Relaxed structures: SnPtTe4

Films of SnPtTe4 with (110) faces were cut to different thicknesses. Each has the bulk's composition, and bare surfaces. Indices refer to the conventional cell of the ordered crystal (Imma). On the cubic axes of the simpler crystal in which Sn and Pt aren't told apart, (110) is of the type {100}. The in-plane lattice was held at the bulk's, and all atoms relaxed.

The (110) surface of SnPtTe4 (Imma), 5.7 Å film, relaxed in PBEsol:
12
Lattice="8.0078 0.0005 0 -0.0485 8.0077 0 0 0 16.152" pbc="T T F"
Te 6.595 1.799 5.919
Te 6.174 6.095 6.252
Pt 0.092 7.832 6.721
Te 1.849 5.955 6.797
Te 2.098 1.599 6.942
Sn 7.979 3.822 7.165
Sn 5.47 6.315 8.987
Te 3.284 0.421 9.21
Te 7.641 0.198 9.355
Pt 1.473 6.46 9.431
Te 7.755 4.523 9.9
Te 3.456 4.919 10.233

The (110) surface of SnPtTe4 (Imma), 8.5 Å film, relaxed in PBEsol:
18
Lattice="8.0078 0.0005 0 -0.0485 8.0077 0 0 0 18.9904" pbc="T T F"
Te 5.698 5.671 6.436
Te 1.272 1.495 6.629
Te 5.626 1.406 6.936
Te 1.421 5.82 6.873
Pt 7.467 7.598 6.877
Sn 7.496 3.624 7.33
Te 3.658 0.192 8.843
Te 0.099 0.161 9.406
Pt 1.776 6.195 9.495
Sn 5.78 6.195 9.495
Te 3.501 4.221 9.584
Te 7.95 4.19 10.147
Sn 4.112 0.758 11.66
Te 5.982 2.976 12.054
Pt 4.092 4.792 12.113
Te 2.131 6.569 12.117
Te 2.328 2.887 12.362
Te 5.862 6.719 12.555

The (110) surface of SnPtTe4 (Imma), 11.4 Å film, relaxed in PBEsol:
24
Lattice="8.0078 0.0005 0 -0.0485 8.0077 0 0 0 21.8288" pbc="T T F"
Te 6.02 6.122 6.505
Te 1.775 1.82 6.809
Pt 7.868 7.98 6.843
Te 1.748 6.147 6.861
Te 5.962 1.747 6.962
Sn 7.836 3.89 7.083
Te 3.707 0.242 9.244
Te 0.077 0.245 9.449
Pt 1.825 6.278 9.548
Sn 5.811 6.337 9.461
Te 3.715 4.367 9.61
Te 7.924 4.363 9.862
Te 1.906 2.385 11.967
Te 1.888 6.183 12.219
Pt 3.81 4.305 12.281
Sn 3.893 0.284 12.368
Te 5.795 2.522 12.38
Te 5.77 6.151 12.585
Sn 1.433 2.294 14.746
Te 7.31 0.407 14.867
Pt 5.523 2.352 14.986
Te 3.679 4.227 14.968
Te 7.36 4.229 15.02
Te 3.676 0.492 15.324
